Orthorhombic Ge3SO6 from first principles

This crystal was built from Pb3SeO6 (Cmcm; itself made from Pb3SO6 by substitution) by replacing Se by S, then replacing Pb by Ge.

How was it computed?
We optimised the atoms and lattice with plane-wave rev-vdW-DF2 in VASP, keeping the symmetry. We then ran the hybrid HSE06@PBE (GPAW) on the result. For comparison we relaxed it with r2SCAN+rVV10 (VASP).

Computing times, on virtual CPUs of a shared server
Method | k-points | One run
rev-vdW-DF2 (VASP) | 3×3×4 | not given
r2SCAN+rVV10 (VASP) | 3×3×4 | not given
HSE06@PBE (GPAW) | 2×2×2 | 3.2 min on 4 CPUs
One run is the wall time to compute the 20-atom cell from scratch, at fixed geometry with those k-points, plus any analysis of its bands, orbitals and charges, which differs between methods.

A machine-learned potential finds that this structure, once disturbed, distorts and gains at least 60 meV per atom. The HSE06@PBE k-mesh misses a band edge, which was reached by a step of 0.24 eV along the rev-vdW-DF2 bands. The formation energy's elemental references include the S8 molecule.

What does the calculation predict?
Method | Band gap (eV) | Formation energy (eV/atom) | Volume per atom (Å³) | Harmonic-mean electron mass (m_e)
rev-vdW-DF2 | 2.77 | −1.304 | 14.85 | 0.667
HSE06@PBE | 3.94 | n/a | n/a | n/a
r2SCAN+rVV10 | 3.19 | −1.275 | 14.34 | 0.765

In rev-vdW-DF2 the gap is direct; the valence edge is mainly O p and Ge s.

Where are the atoms?
data_Ge3SO6
_symmetry_space_group_name_H-M 'Cmcm'
_symmetry_Int_Tables_number 63
_cell_length_a 9.773
_cell_length_b 11.06
_cell_length_c 5.494
_cell_angle_alpha 90
_cell_angle_beta 90
_cell_angle_gamma 90
loop_
_atom_site_label
_atom_site_fract_x
_atom_site_fract_y
_atom_site_fract_z
O1 0.3735 0.0583 0.25
O2 0.1393 0 0
O3 0 0.7099 0.0273
S1 0 0.637 0.25
Ge1 0 0.1032 0.25
Ge2 0.2511 0.411 0.25

S has 4 O at 1.47 to 1.51 Å.